Orthorhombic CdZn4Se4Te from first principles

The starting structure is that of Zn5Se4Te (I-4m2), with 1/5 of the Zn replaced by Cd in one ordered arrangement.

Method
Our DFT code relaxed the cell in HSE06, with our DFT code's soft PAW datasets, plane waves to 420 eV, Gaussian smearing of 0.02 eV. A copy was also relaxed with r2SCAN (our DFT code) and the machine-learned potential MACE-MPA-0+D3(BJ).

Computing times, on virtual CPUs of a shared Intel Xeon server
Method | k-points | One run
HSE06 (our DFT code) | 6×6×6 | 3.7 min on 8 CPUs
r2SCAN (our DFT code) | 6×6×6 | 1.7 min on 2 CPUs
r2SCAN (our DFT code, second run) | 6×6×6 | 2.8 min on 1 CPU
HSEsol (our DFT code) | 4×4×4 | 1.8 min on 4 CPUs
MACE-MPA-0+D3(BJ) | n/a | 1.2 s on 1 CPU
One run is the wall time to compute the 10-atom cell from scratch, at fixed geometry with those k-points, plus any analysis of its bands, orbitals and charges, which differs between methods. Semilocal runs correct the energies, forces and stresses of HSEsol (our DFT code) for a coarse k-mesh, and a single run's time leaves them out.

Spin-orbit coupling is left out of the properties listed below, though the crystal holds Te.

Structure
Orthorhombic, Imm2 (No. 44), with a = 4.141 Å, b = 4.159 Å, c = 29.449 Å
Zn 2a (0, 0, 0.8110), 2a (0, 0, 0.4049), 2a (0, 0, 0.9983), 2a (0, 0, 0.5917)
Se 2b (0, 1/2, 0.3582), 2b (1/2, 0, 0.4517), 2b (1/2, 0, 0.0452), 2b (0, 1/2, 0.1384)
Cd 2a (0, 0, 0.1937)
Te 2b (1/2, 0, 0.2569)

Cd has 2 Se at 2.64 and 2 Te at 2.78 Å.

Stability
At 0 K, PBEsol in our DFT code finds no imaginary vibration at the zone centre.

Properties
Property | Method and value
Band gap (eV) | HSE06 gives 1.56, r2SCAN gives 1.15
Formation energy (eV/atom) | HSE06 gives −0.783, r2SCAN gives −0.754, MACE-MPA-0+D3(BJ) gives −0.591
Volume per atom (Å³) | HSE06 gives 25.36, r2SCAN gives 24.98, MACE-MPA-0+D3(BJ) gives 24.99
Bulk modulus (GPa) | MACE-MPA-0+D3(BJ) gives 57
Harmonic-mean electron mass (m_e) | r2SCAN gives 0.113
Harmonic-mean hole mass (m_e) | r2SCAN gives 0.56

Local-orbital LDA in the program CP2K disagrees on the band gap, giving 0.41 eV. PBEsol in our DFT code disagrees on the band gap, giving 0.62 eV.